Relaxed structures: LiInO2

Biaxial strain was applied to LiInO2 in the (100) plane. Positive strain is tensile. The atoms and the rest of the lattice relaxed, so that the only stress is the imposed one.

LiInO2 (I41/amd), +1.2% biaxial strain in the (100) plane, relaxed in PBEsol (VASP):
{"group": "Imma", "cell": {"a": 4.294, "b": 4.391, "c": 9.38}, "sites": [["In", "4e", 0, 0.25, 0.3772], ["Li", "4e", 0, 0.25, 0.866], ["O", "4e", 0, 0.25, 0.1442], ["O", "4e", 0, 0.25, 0.61]]}

LiInO2 (I41/amd), +2.4% biaxial strain in the (100) plane, relaxed in PBEsol (VASP):
{"group": "Imma", "cell": {"a": 4.254, "b": 4.443, "c": 9.491}, "sites": [["In", "4e", 0, 0.25, 0.3791], ["Li", "4e", 0, 0.25, 0.8596], ["O", "4e", 0, 0.25, 0.1478], ["O", "4e", 0, 0.25, 0.6094]]}

LiInO2 (I41/amd), +3.6% biaxial strain in the (100) plane, relaxed in PBEsol (VASP):
{"group": "Imma", "cell": {"a": 4.216, "b": 4.495, "c": 9.603}, "sites": [["In", "4e", 0, 0.25, 0.3806], ["Li", "4e", 0, 0.25, 0.8552], ["O", "4e", 0, 0.25, 0.151], ["O", "4e", 0, 0.25, 0.6085]]}

LiInO2 (I41/amd), +3.6% biaxial strain in the (100) plane, other dimensions held, relaxed in PBEsol (VASP):
{"group": "Imma", "cell": {"a": 4.339, "b": 4.495, "c": 9.603}, "sites": [["In", "4e", 0, 0.25, 0.3779], ["Li", "4e", 0, 0.25, 0.864], ["O", "4e", 0, 0.25, 0.1498], ["O", "4e", 0, 0.25, 0.6053]]}
